Relaxed structures: TaNb

In TaNb, every Ta atom was replaced by Ti, V or Zr. Each began in the structure of TaNb, and the atoms and the lattice relaxed within its symmetry.

TaNb (Pmm2), relaxed in PBEsol (our DFT code):
{"group": "Pmm2", "cell": {"a": 4.626, "b": 4.629, "c": 6.574}, "sites": [["Nb", "1a", 0, 0, 0.5006], ["Nb", "1a", 0, 0, 0.9993], ["Nb", "1b", 0, 0.5, 0.7493], ["Nb", "1d", 0.5, 0.5, 0.5007], ["Ta", "1b", 0, 0.5, 0.2505], ["Ta", "1c", 0.5, 0, 0.2505], ["Ta", "1c", 0.5, 0, 0.7495], ["Ta", "1d", 0.5, 0.5, 0.9994]]}

TaNb (Pmm2), relaxed in BEEF-vdW (VASP):
{"group": "Pmm2", "cell": {"a": 4.685, "b": 4.691, "c": 6.653}, "sites": [["Nb", "1a", 0, 0, 0.5007], ["Nb", "1a", 0, 0, 0.9993], ["Nb", "1b", 0, 0.5, 0.7493], ["Nb", "1d", 0.5, 0.5, 0.5007], ["Ta", "1b", 0, 0.5, 0.2506], ["Ta", "1c", 0.5, 0, 0.2506], ["Ta", "1c", 0.5, 0, 0.7494], ["Ta", "1d", 0.5, 0.5, 0.9993]]}

TaNb (Pmm2), relaxed in HSE06 (our DFT code):
{"group": "Pmm2", "cell": {"a": 4.658, "b": 4.66, "c": 6.626}, "sites": [["Nb", "1a", 0, 0, 0.5013], ["Nb", "1a", 0, 0, 0.9988], ["Nb", "1b", 0, 0.5, 0.7486], ["Nb", "1d", 0.5, 0.5, 0.5014], ["Ta", "1b", 0, 0.5, 0.2512], ["Ta", "1c", 0.5, 0, 0.2514], ["Ta", "1c", 0.5, 0, 0.7486], ["Ta", "1d", 0.5, 0.5, 0.9987]]}

TaNb (Pmm2), relaxed in HISS (our DFT code):
{"group": "Pmm2", "cell": {"a": 4.67, "b": 4.671, "c": 6.6}, "sites": [["Nb", "1a", 0, 0, 0.5013], ["Nb", "1a", 0, 0, 0.9988], ["Nb", "1b", 0, 0.5, 0.7487], ["Nb", "1d", 0.5, 0.5, 0.5016], ["Ta", "1b", 0, 0.5, 0.2512], ["Ta", "1c", 0.5, 0, 0.2516], ["Ta", "1c", 0.5, 0, 0.7484], ["Ta", "1d", 0.5, 0.5, 0.9985]]}

TiNb (Pmm2), relaxed in PBEsol (our DFT code):
{"group": "Pmm2", "cell": {"a": 4.58, "b": 4.596, "c": 6.436}, "sites": [["Nb", "1a", 0, 0, 0.0013], ["Nb", "1a", 0, 0, 0.5001], ["Nb", "1c", 0.5, 0, 0.2497], ["Nb", "1d", 0.5, 0.5, 0.4957], ["Ti", "1b", 0, 0.5, 0.2568], ["Ti", "1b", 0, 0.5, 0.7426], ["Ti", "1c", 0.5, 0, 0.7493], ["Ti", "1d", 0.5, 0.5, 0.0045]]}

TiNb (Pmm2), relaxed in BEEF-vdW (VASP):
{"group": "Pmm2", "cell": {"a": 4.641, "b": 4.657, "c": 6.519}, "sites": [["Nb", "1a", 0, 0, 0.0013], ["Nb", "1a", 0, 0, 0.4999], ["Nb", "1c", 0.5, 0, 0.2499], ["Nb", "1d", 0.5, 0.5, 0.4966], ["Ti", "1b", 0, 0.5, 0.2557], ["Ti", "1b", 0, 0.5, 0.7436], ["Ti", "1c", 0.5, 0, 0.7494], ["Ti", "1d", 0.5, 0.5, 0.0037]]}

TiNb (Pmm2), relaxed in r2SCAN (our DFT code):
{"group": "Pmm2", "cell": {"a": 4.622, "b": 4.658, "c": 6.505}, "sites": [["Nb", "1a", 0, 0, 0.0022], ["Nb", "1a", 0, 0, 0.4995], ["Nb", "1c", 0.5, 0, 0.2497], ["Nb", "1d", 0.5, 0.5, 0.4942], ["Ti", "1b", 0, 0.5, 0.2587], ["Ti", "1b", 0, 0.5, 0.7408], ["Ti", "1c", 0.5, 0, 0.7496], ["Ti", "1d", 0.5, 0.5, 0.0053]]}

TiNb (Pmm2), relaxed in HSE06 (our DFT code) (doubtful: it relaxed to a cell whose proportions differ from the given one's by over 8%):
{"group": "Pmm2", "cell": {"a": 4.759, "b": 4.786, "c": 6.194}, "sites": [["Nb", "1a", 0, 0, 0.5228], ["Nb", "1a", 0, 0, 0.9827], ["Nb", "1c", 0.5, 0, 0.2424], ["Nb", "1d", 0.5, 0.5, 0.4767], ["Ti", "1b", 0, 0.5, 0.2649], ["Ti", "1b", 0, 0.5, 0.7365], ["Ti", "1c", 0.5, 0, 0.7519], ["Ti", "1d", 0.5, 0.5, 0.022]]}

TiNb (Pmm2), relaxed in HISS (our DFT code) (doubtful: it relaxed to a cell whose proportions differ from the given one's by over 8%):
{"group": "Pmm2", "cell": {"a": 4.759, "b": 4.795, "c": 6.203}, "sites": [["Nb", "1a", 0, 0, 0.5243], ["Nb", "1a", 0, 0, 0.9802], ["Nb", "1c", 0.5, 0, 0.2432], ["Nb", "1d", 0.5, 0.5, 0.4759], ["Ti", "1b", 0, 0.5, 0.2671], ["Ti", "1b", 0, 0.5, 0.7352], ["Ti", "1c", 0.5, 0, 0.7516], ["Ti", "1d", 0.5, 0.5, 0.0226]]}

VNb (Pmm2), relaxed in BEEF-vdW (VASP):
{"group": "Pmm2", "cell": {"a": 4.415, "b": 4.531, "c": 6.367}, "sites": [["Nb", "1a", 0, 0, 0.0056], ["Nb", "1a", 0, 0, 0.4952], ["Nb", "1b", 0, 0.5, 0.7562], ["Nb", "1d", 0.5, 0.5, 0.4912], ["V", "1b", 0, 0.5, 0.2438], ["V", "1c", 0.5, 0, 0.2416], ["V", "1c", 0.5, 0, 0.7584], ["V", "1d", 0.5, 0.5, 0.0079]]}

VNb (Pmm2), relaxed in r2SCAN (our DFT code):
{"group": "Pmm2", "cell": {"a": 4.292, "b": 4.594, "c": 6.374}, "sites": [["Nb", "1a", 0, 0, 0.0051], ["Nb", "1a", 0, 0, 0.4955], ["Nb", "1b", 0, 0.5, 0.7564], ["Nb", "1d", 0.5, 0.5, 0.4905], ["V", "1b", 0, 0.5, 0.2434], ["V", "1c", 0.5, 0, 0.2411], ["V", "1c", 0.5, 0, 0.7592], ["V", "1d", 0.5, 0.5, 0.0089]]}

VNb (Pmm2), relaxed in HSE06 (our DFT code) (doubtful: it relaxed to a cell whose proportions differ from the given one's by over 8%):
{"group": "Pmm2", "cell": {"a": 4.16, "b": 4.666, "c": 6.404}, "sites": [["Nb", "1a", 0, 0, 0.0041], ["Nb", "1a", 0, 0, 0.4961], ["Nb", "1b", 0, 0.5, 0.759], ["Nb", "1d", 0.5, 0.5, 0.4869], ["V", "1b", 0, 0.5, 0.241], ["V", "1c", 0.5, 0, 0.242], ["V", "1c", 0.5, 0, 0.7579], ["V", "1d", 0.5, 0.5, 0.0129]]}

VNb (Pmm2), relaxed in HISS (our DFT code) (doubtful: it relaxed to a cell whose proportions differ from the given one's by over 8%):
{"group": "Pmm2", "cell": {"a": 4.102, "b": 4.711, "c": 6.474}, "sites": [["Nb", "1a", 0, 0, 0.004], ["Nb", "1a", 0, 0, 0.4965], ["Nb", "1b", 0, 0.5, 0.7615], ["Nb", "1d", 0.5, 0.5, 0.4831], ["V", "1b", 0, 0.5, 0.2383], ["V", "1c", 0.5, 0, 0.2448], ["V", "1c", 0.5, 0, 0.7541], ["V", "1d", 0.5, 0.5, 0.0177]]}

ZrNb (Pmm2), relaxed in PBEsol (our DFT code):
{"group": "Pmm2", "cell": {"a": 4.754, "b": 4.776, "c": 6.894}, "sites": [["Nb", "1a", 0, 0, 0.5153], ["Nb", "1a", 0, 0, 0.9849], ["Nb", "1b", 0, 0.5, 0.7381], ["Nb", "1d", 0.5, 0.5, 0.5141], ["Zr", "1b", 0, 0.5, 0.2606], ["Zr", "1c", 0.5, 0, 0.259], ["Zr", "1c", 0.5, 0, 0.7396], ["Zr", "1d", 0.5, 0.5, 0.9885]]}

ZrNb (Pmm2), relaxed in BEEF-vdW (VASP):
{"group": "Pmm2", "cell": {"a": 4.825, "b": 4.839, "c": 7.014}, "sites": [["Nb", "1a", 0, 0, 0.5159], ["Nb", "1a", 0, 0, 0.9846], ["Nb", "1b", 0, 0.5, 0.7375], ["Nb", "1d", 0.5, 0.5, 0.5148], ["Zr", "1b", 0, 0.5, 0.2612], ["Zr", "1c", 0.5, 0, 0.2596], ["Zr", "1c", 0.5, 0, 0.7387], ["Zr", "1d", 0.5, 0.5, 0.9877]]}

ZrNb (Pmm2), relaxed in r2SCAN (our DFT code):
{"group": "Pmm2", "cell": {"a": 4.81, "b": 4.821, "c": 7.024}, "sites": [["Nb", "1a", 0, 0, 0.5193], ["Nb", "1a", 0, 0, 0.9818], ["Nb", "1b", 0, 0.5, 0.7366], ["Nb", "1d", 0.5, 0.5, 0.5167], ["Zr", "1b", 0, 0.5, 0.2627], ["Zr", "1c", 0.5, 0, 0.2603], ["Zr", "1c", 0.5, 0, 0.7365], ["Zr", "1d", 0.5, 0.5, 0.9862]]}

ZrNb (Pmm2), relaxed in HSE06 (our DFT code):
{"group": "Pmm2", "cell": {"a": 4.79, "b": 4.812, "c": 7.057}, "sites": [["Nb", "1a", 0, 0, 0.5272], ["Nb", "1a", 0, 0, 0.978], ["Nb", "1b", 0, 0.5, 0.7346], ["Nb", "1d", 0.5, 0.5, 0.5196], ["Zr", "1b", 0, 0.5, 0.2639], ["Zr", "1c", 0.5, 0, 0.2607], ["Zr", "1c", 0.5, 0, 0.7317], ["Zr", "1d", 0.5, 0.5, 0.9842]]}

ZrNb (Pmm2), relaxed in HISS (our DFT code):
{"group": "Pmm2", "cell": {"a": 4.855, "b": 4.858, "c": 6.974}, "sites": [["Nb", "1a", 0, 0, 0.533], ["Nb", "1a", 0, 0, 0.9758], ["Nb", "1b", 0, 0.5, 0.7375], ["Nb", "1d", 0.5, 0.5, 0.5228], ["Zr", "1b", 0, 0.5, 0.2633], ["Zr", "1c", 0.5, 0, 0.2606], ["Zr", "1c", 0.5, 0, 0.7252], ["Zr", "1d", 0.5, 0.5, 0.9818]]}

ZrNb (Pmm2), held on the lattice of TaNb, relaxed in PBEsol (our DFT code):
{"group": "Pmm2", "cell": {"a": 4.625, "b": 4.629, "c": 6.574}, "sites": [["Nb", "1a", 0, 0, 0.5086], ["Nb", "1a", 0, 0, 0.9904], ["Nb", "1b", 0, 0.5, 0.7416], ["Nb", "1d", 0.5, 0.5, 0.5103], ["Zr", "1b", 0, 0.5, 0.2566], ["Zr", "1c", 0.5, 0, 0.257], ["Zr", "1c", 0.5, 0, 0.7429], ["Zr", "1d", 0.5, 0.5, 0.9926]]}

ZrNb (Pmm2), held on the lattice of TaNb, relaxed in BEEF-vdW (VASP):
{"group": "Pmm2", "cell": {"a": 4.686, "b": 4.691, "c": 6.653}, "sites": [["Nb", "1a", 0, 0, 0.5097], ["Nb", "1a", 0, 0, 0.9898], ["Nb", "1b", 0, 0.5, 0.7411], ["Nb", "1d", 0.5, 0.5, 0.5107], ["Zr", "1b", 0, 0.5, 0.2573], ["Zr", "1c", 0.5, 0, 0.2572], ["Zr", "1c", 0.5, 0, 0.7422], ["Zr", "1d", 0.5, 0.5, 0.9919]]}

ZrNb (Pmm2), held on the lattice of TaNb, relaxed in r2SCAN (our DFT code):
{"group": "Pmm2", "cell": {"a": 4.664, "b": 4.671, "c": 6.619}, "sites": [["Nb", "1a", 0, 0, 0.5107], ["Nb", "1a", 0, 0, 0.9885], ["Nb", "1b", 0, 0.5, 0.7407], ["Nb", "1d", 0.5, 0.5, 0.5119], ["Zr", "1b", 0, 0.5, 0.2581], ["Zr", "1c", 0.5, 0, 0.2573], ["Zr", "1c", 0.5, 0, 0.7413], ["Zr", "1d", 0.5, 0.5, 0.9915]]}

ZrNb (Pmm2), held on the lattice of TaNb, relaxed in HSE06 (our DFT code):
{"group": "Pmm2", "cell": {"a": 4.658, "b": 4.66, "c": 6.627}, "sites": [["Nb", "1a", 0, 0, 0.0144], ["Nb", "1a", 0, 0, 0.4862], ["Nb", "1c", 0.5, 0, 0.2611], ["Nb", "1d", 0.5, 0.5, 0.4841], ["Zr", "1b", 0, 0.5, 0.2614], ["Zr", "1b", 0, 0.5, 0.7417], ["Zr", "1c", 0.5, 0, 0.7403], ["Zr", "1d", 0.5, 0.5, 0.0108]]}

ZrNb (Pmm2), held on the lattice of TaNb, relaxed in HISS (our DFT code):
{"group": "Pmm2", "cell": {"a": 4.669, "b": 4.671, "c": 6.603}, "sites": [["Nb", "1a", 0, 0, 0.5204], ["Nb", "1a", 0, 0, 0.9829], ["Nb", "1b", 0, 0.5, 0.739], ["Nb", "1d", 0.5, 0.5, 0.5175], ["Zr", "1b", 0, 0.5, 0.2617], ["Zr", "1c", 0.5, 0, 0.2571], ["Zr", "1c", 0.5, 0, 0.7345], ["Zr", "1d", 0.5, 0.5, 0.9867]]}
